MnCd4S5 (P3m1)

This crystal was derived from MnZn4S5 (P3m1) by replacing Zn by Cd.

How was it computed?
Structure relaxed by PBE in the program Quantum ESPRESSO. Also run on that structure: the hybrid PBE0 (VASP). Relaxed separately: the machine-learned potential SevenNet-l3i5.

Computing times, on virtual CPUs of a shared server
Method | k-points | One run
PBE (Quantum ESPRESSO) | 6×6×1 | 5.9 min on 16 CPUs
r2SCAN (VASP) | 6×6×1 | not given
PBE0 (VASP) | 3×3×1 | not given
SevenNet-l3i5 | n/a | under 1 s on 1 CPU
One run is the wall time to compute the 20-atom cell from scratch, at fixed geometry with those k-points, plus any analysis of its bands, orbitals and charges, which differs between methods.

The formation energy's elemental references include antiferromagnetic fcc Mn and the S8 molecule. The spins were started parallel, and another order may lie lower.

What does the calculation predict?
Property | Method and value
Band gap (eV) | PBE gives 0.23, PBE0 gives 2.39
Formation energy (eV/atom) | PBE gives −0.623, SevenNet-l3i5 gives −0.625
Spin moment per atom (μB) | PBE gives 0.50, PBE0 gives 0.50
Volume per atom (Å³) | PBE gives 25.32, SevenNet-l3i5 gives 25.41

The PBE gap is so narrow that the bands may be crossed or inverted.

What is known of its stability?
At 0 K, SevenNet-l3i5 finds no imaginary vibration in a supercell of 80 atoms.

Where are the atoms?
The crystal is trigonal (P3m1). Its primitive cell in POSCAR format:
MnCd4S5
1.0
0 -3.6037 2.0806
0 3.6037 2.0806
-33.7685 0 0
S Mn Cd
10 2 8
Direct
0.6667 0.3333 0.0172
0.6667 0.3333 0.2218
0.6667 0.3333 0.4261
0.6667 0.3333 0.6304
0.6667 0.3333 0.8236
0 0 0.1196
0 0 0.3239
0 0 0.5282
0 0 0.7329
0 0 0.9264
0 0 0.8043
0 0 0.9979
0.6667 0.3333 0.0934
0.6667 0.3333 0.2979
0.6667 0.3333 0.5022
0.6667 0.3333 0.7064
0.6667 0.3333 0.8999
0 0 0.1957
0 0 0.4
0 0 0.6043